Relaxed structures: YAlN2

In YAlN2, every N atom was replaced by P or As. Each began in the structure of YAlN2, and the atoms and the lattice relaxed within its symmetry.

YAlN2 (P3m1), relaxed in rSCAN (GPAW):
{"group": "P3m1", "cell": {"a": 3.46, "c": 5.459}, "sites": [["Al", "1a", 0, 0, 0.9915], ["N", "1a", 0, 0, 0.6524], ["N", "1c", "2/3", "1/3", 0.082], ["Y", "1c", "2/3", "1/3", 0.5105]]}

YAlN2 (P3m1), relaxed in vdW-DF2 (SIESTA):
{"group": "P3m1", "cell": {"a": 3.548, "c": 5.619}, "sites": [["Al", "1a", 0, 0, 0.9903], ["N", "1a", 0, 0, 0.6524], ["N", "1c", "2/3", "1/3", 0.0855], ["Y", "1c", "2/3", "1/3", 0.5083]]}

YAlP2 (P3m1), relaxed in r2SCAN (VASP):
{"group": "P3m1", "cell": {"a": 4.125, "c": 6.95}, "sites": [["Al", "1a", 0, 0, 0.9933], ["P", "1a", 0, 0, 0.6546], ["P", "1c", "2/3", "1/3", 0.094], ["Y", "1c", "2/3", "1/3", 0.4944]]}

YAlP2 (P3m1), relaxed in PBEsol (VASP):
{"group": "P3m1", "cell": {"a": 4.098, "c": 6.915}, "sites": [["Al", "1a", 0, 0, 0.9945], ["P", "1a", 0, 0, 0.6539], ["P", "1c", "2/3", "1/3", 0.0945], ["Y", "1c", "2/3", "1/3", 0.4935]]}

YAlP2 (P3m1), relaxed in rSCAN (GPAW):
{"group": "P3m1", "cell": {"a": 4.124, "c": 6.937}, "sites": [["Al", "1a", 0, 0, 0.9934], ["P", "1a", 0, 0, 0.654], ["P", "1c", "2/3", "1/3", 0.0942], ["Y", "1c", "2/3", "1/3", 0.4948]]}

YAlP2 (P3m1), relaxed in vdW-DF2 (SIESTA):
{"group": "P3m1", "cell": {"a": 4.223, "c": 7.069}, "sites": [["Al", "1a", 0, 0, 0.9922], ["P", "1a", 0, 0, 0.6499], ["P", "1c", "2/3", "1/3", 0.0981], ["Y", "1c", "2/3", "1/3", 0.4962]]}

YAlAs2 (P3m1), relaxed in PBEsol (VASP):
{"group": "P3m1", "cell": {"a": 4.225, "c": 7.184}, "sites": [["Al", "1a", 0, 0, 0.9934], ["As", "1a", 0, 0, 0.6527], ["As", "1c", "2/3", "1/3", 0.0976], ["Y", "1c", "2/3", "1/3", 0.4927]]}

YAlAs2 (P3m1), relaxed in rSCAN (GPAW):
{"group": "P3m1", "cell": {"a": 4.251, "c": 7.194}, "sites": [["Al", "1a", 0, 0, 0.9925], ["As", "1a", 0, 0, 0.6526], ["As", "1c", "2/3", "1/3", 0.097], ["Y", "1c", "2/3", "1/3", 0.4943]]}

YAlAs2 (P3m1), relaxed in vdW-DF2 (SIESTA):
{"group": "P3m1", "cell": {"a": 4.39, "c": 7.333}, "sites": [["Al", "1a", 0, 0, 0.9913], ["As", "1a", 0, 0, 0.6459], ["As", "1c", "2/3", "1/3", 0.1018], ["Y", "1c", "2/3", "1/3", 0.4974]]}
